Relaxed structures: ReSSe

In ReSSe, every Re atom was replaced by Mo, Ta or W. Each began in the structure of ReSSe, and the atoms and the lattice relaxed within its symmetry.

ReSSe (P63mc), unstable to distortion according to a learned potential, relaxed in r2SCAN+rVV10 (VASP) (doubtful: it relaxed to a cell whose proportions differ from the given one's by over 8%):
{"group": "P6_3mc", "cell": {"a": 3.335, "c": 12.187}, "sites": [["Re", "2b", "1/3", "2/3", 0.7558], ["S", "2b", "1/3", "2/3", 0.3714], ["Se", "2b", "1/3", "2/3", 0.1229]]}

ReSSe (P63mc), unstable to distortion according to a learned potential, relaxed in rev-vdW-DF2 (CP2K):
{"group": "P6_3mc", "cell": {"a": 3.167, "c": 12.942}, "sites": [["Re", "2b", "1/3", "2/3", 0.7584], ["S", "2b", "1/3", "2/3", 0.3755], ["Se", "2b", "1/3", "2/3", 0.1161]]}

TaSSe (P63mc), relaxed in rev-vdW-DF2 (CP2K):
{"group": "P6_3mc", "cell": {"a": 3.387, "c": 12.698}, "sites": [["S", "2b", "1/3", "2/3", 0.3751], ["Se", "2b", "1/3", "2/3", 0.1192], ["Ta", "2b", "1/3", "2/3", 0.7558]]}

WSSe (P63mc), held on the lattice of ReSSe, relaxed in PBE+D3(BJ) (GPAW):
{"group": "P6_3mc", "cell": {"a": 3.131, "c": 12.577}, "sites": [["S", "2b", "1/3", "2/3", 0.3798], ["Se", "2b", "1/3", "2/3", 0.1154], ["W", "2b", "1/3", "2/3", 0.7548]]}

WSSe (P63mc), held on the lattice of ReSSe, relaxed in rev-vdW-DF2 (CP2K):
{"group": "P6_3mc", "cell": {"a": 3.167, "c": 12.943}, "sites": [["S", "2b", "1/3", "2/3", 0.3759], ["Se", "2b", "1/3", "2/3", 0.1192], ["W", "2b", "1/3", "2/3", 0.7548]]}
